Relaxed structures: InAlSe3

Hydrostatic pressure was applied to InAlSe3. The atoms and the lattice relaxed at each pressure.

InAlSe3 (C2/m), relaxed in r2SCAN+D3(BJ) (our DFT code):
{"group": "C2/m", "cell": {"a": 13.262, "b": 3.853, "c": 10.427, "beta": 94.64}, "sites": [["Al", "4i", 0.0807, 0.5, 0.7985], ["In", "4i", 0.1548, 0, 0.384], ["Se", "4i", 0.1023, 0.5, 0.2209], ["Se", "4i", 0.1429, 0.5, 0.5775], ["Se", "4i", 0.1437, 0, 0.9033]]}

InAlSe3 (C2/m), relaxed in rVV10 (our DFT code):
{"group": "C2/m", "cell": {"a": 13.41, "b": 3.931, "c": 10.434, "beta": 94.76}, "sites": [["Al", "4i", 0.081, 0.5, 0.8028], ["In", "4i", 0.155, 0, 0.38], ["Se", "4i", 0.1028, 0.5, 0.212], ["Se", "4i", 0.1408, 0.5, 0.5777], ["Se", "4i", 0.1461, 0, 0.9089]]}

InAlSe3 (C2/m), relaxed in HSE06+D3(BJ) (our DFT code):
{"group": "C2/m", "cell": {"a": 13.036, "b": 3.824, "c": 10.172, "beta": 94.7}, "sites": [["Al", "4i", 0.08, 0.5, 0.8015], ["In", "4i", 0.1562, 0, 0.3796], ["Se", "4i", 0.1049, 0.5, 0.2131], ["Se", "4i", 0.14, 0.5, 0.5753], ["Se", "4i", 0.1462, 0, 0.9074]]}

InAlSe3 (C2/m), relaxed in vdW-DF-cx (SIESTA):
{"group": "C2/m", "cell": {"a": 13.265, "b": 3.899, "c": 10.349, "beta": 94.53}, "sites": [["Al", "4i", 0.079, 0.5, 0.8022], ["In", "4i", 0.1549, 0, 0.3805], ["Se", "4i", 0.1063, 0.5, 0.211], ["Se", "4i", 0.1399, 0.5, 0.576], ["Se", "4i", 0.1459, 0, 0.9086]]}

InAlSe3 (C2/m), at 1.5 GPa, relaxed in r2SCAN+D3(BJ) (our DFT code):
{"group": "C2/m", "cell": {"a": 13.034, "b": 3.833, "c": 10.168, "beta": 94.78}, "sites": [["Al", "4i", 0.0805, 0.5, 0.8033], ["In", "4i", 0.1547, 0, 0.3806], ["Se", "4i", 0.1044, 0.5, 0.2125], ["Se", "4i", 0.14, 0.5, 0.577], ["Se", "4i", 0.1462, 0, 0.9095]]}

InAlSe3 (C2/m), at 1.5 GPa, relaxed in rVV10 (our DFT code):
{"group": "C2/m", "cell": {"a": 13.175, "b": 3.908, "c": 10.211, "beta": 94.94}, "sites": [["Al", "4i", 0.0806, 0.5, 0.8061], ["In", "4i", 0.1553, 0, 0.3769], ["Se", "4i", 0.1051, 0.5, 0.2048], ["Se", "4i", 0.1378, 0.5, 0.5766], ["Se", "4i", 0.1484, 0, 0.913]]}

InAlSe3 (C2/m), at 1.5 GPa, relaxed in HSE06+D3(BJ) (our DFT code):
{"group": "C2/m", "cell": {"a": 12.8, "b": 3.804, "c": 9.981, "beta": 94.33}, "sites": [["Al", "4i", 0.0779, 0.5, 0.8061], ["In", "4i", 0.1561, 0, 0.3784], ["Se", "4i", 0.1091, 0.5, 0.208], ["Se", "4i", 0.1369, 0.5, 0.5759], ["Se", "4i", 0.1447, 0, 0.914]]}

InAlSe3 (C2/m), at 1.5 GPa, relaxed in vdW-DF-cx (SIESTA):
{"group": "C2/m", "cell": {"a": 12.994, "b": 3.877, "c": 10.147, "beta": 94.18}, "sites": [["Al", "4i", 0.0771, 0.5, 0.8076], ["In", "4i", 0.1541, 0, 0.3799], ["Se", "4i", 0.1107, 0.5, 0.2063], ["Se", "4i", 0.1371, 0.5, 0.5773], ["Se", "4i", 0.145, 0, 0.9159]]}

InAlSe3 (C2/m), at 3 GPa, relaxed in r2SCAN+D3(BJ) (our DFT code):
{"group": "C2/m", "cell": {"a": 12.821, "b": 3.812, "c": 10.019, "beta": 94.41}, "sites": [["Al", "4i", 0.0787, 0.5, 0.807], ["In", "4i", 0.1545, 0, 0.38], ["Se", "4i", 0.1081, 0.5, 0.2089], ["Se", "4i", 0.1376, 0.5, 0.5777], ["Se", "4i", 0.1446, 0, 0.9148]]}

InAlSe3 (C2/m), at 3 GPa, relaxed in rVV10 (our DFT code):
{"group": "C2/m", "cell": {"a": 12.96, "b": 3.885, "c": 10.075, "beta": 94.63}, "sites": [["Al", "4i", 0.0789, 0.5, 0.8091], ["In", "4i", 0.155, 0, 0.3767], ["Se", "4i", 0.1086, 0.5, 0.2019], ["Se", "4i", 0.1354, 0.5, 0.5771], ["Se", "4i", 0.1471, 0, 0.9176]]}

InAlSe3 (C2/m), at 3 GPa, relaxed in HSE06+D3(BJ) (our DFT code):
{"group": "C2/m", "cell": {"a": 12.624, "b": 3.785, "c": 9.85, "beta": 94.32}, "sites": [["Al", "4i", 0.0774, 0.5, 0.8088], ["In", "4i", 0.1554, 0, 0.3777], ["Se", "4i", 0.111, 0.5, 0.2045], ["Se", "4i", 0.1352, 0.5, 0.5763], ["Se", "4i", 0.1454, 0, 0.9178]]}

InAlSe3 (C2/m), at 3 GPa, relaxed in vdW-DF-cx (SIESTA):
{"group": "C2/m", "cell": {"a": 12.77, "b": 3.855, "c": 10.025, "beta": 94.02}, "sites": [["Al", "4i", 0.0758, 0.5, 0.811], ["In", "4i", 0.1529, 0, 0.3805], ["Se", "4i", 0.1141, 0.5, 0.2043], ["Se", "4i", 0.135, 0.5, 0.5786], ["Se", "4i", 0.1441, 0, 0.9213]]}

InAlSe3 (C2/m), at 6 GPa, relaxed in r2SCAN+D3(BJ) (our DFT code):
{"group": "C2/m", "cell": {"a": 12.512, "b": 3.779, "c": 9.81, "beta": 94.42}, "sites": [["Al", "4i", 0.0777, 0.5, 0.8112], ["In", "4i", 0.153, 0, 0.3795], ["Se", "4i", 0.1118, 0.5, 0.2039], ["Se", "4i", 0.1346, 0.5, 0.5784], ["Se", "4i", 0.1452, 0, 0.9211]]}

InAlSe3 (C2/m), at 6 GPa, relaxed in rVV10 (our DFT code):
{"group": "C2/m", "cell": {"a": 12.642, "b": 3.848, "c": 9.873, "beta": 94.64}, "sites": [["Al", "4i", 0.0779, 0.5, 0.8125], ["In", "4i", 0.1537, 0, 0.3763], ["Se", "4i", 0.1122, 0.5, 0.1977], ["Se", "4i", 0.1324, 0.5, 0.5776], ["Se", "4i", 0.1473, 0, 0.9232]]}

InAlSe3 (C2/m), at 6 GPa, relaxed in HSE06+D3(BJ) (our DFT code):
{"group": "C2/m", "cell": {"a": 12.342, "b": 3.755, "c": 9.663, "beta": 94.49}, "sites": [["Al", "4i", 0.0767, 0.5, 0.8122], ["In", "4i", 0.1539, 0, 0.3772], ["Se", "4i", 0.1142, 0.5, 0.2], ["Se", "4i", 0.1325, 0.5, 0.5767], ["Se", "4i", 0.1459, 0, 0.9233]]}

InAlSe3 (C2/m), at 6 GPa, relaxed in vdW-DF-cx (SIESTA):
{"group": "C2/m", "cell": {"a": 12.437, "b": 3.819, "c": 9.855, "beta": 94.12}, "sites": [["Al", "4i", 0.0753, 0.5, 0.8159], ["In", "4i", 0.149, 0, 0.3825], ["Se", "4i", 0.1178, 0.5, 0.2025], ["Se", "4i", 0.1334, 0.5, 0.5815], ["Se", "4i", 0.1445, 0, 0.9287]]}
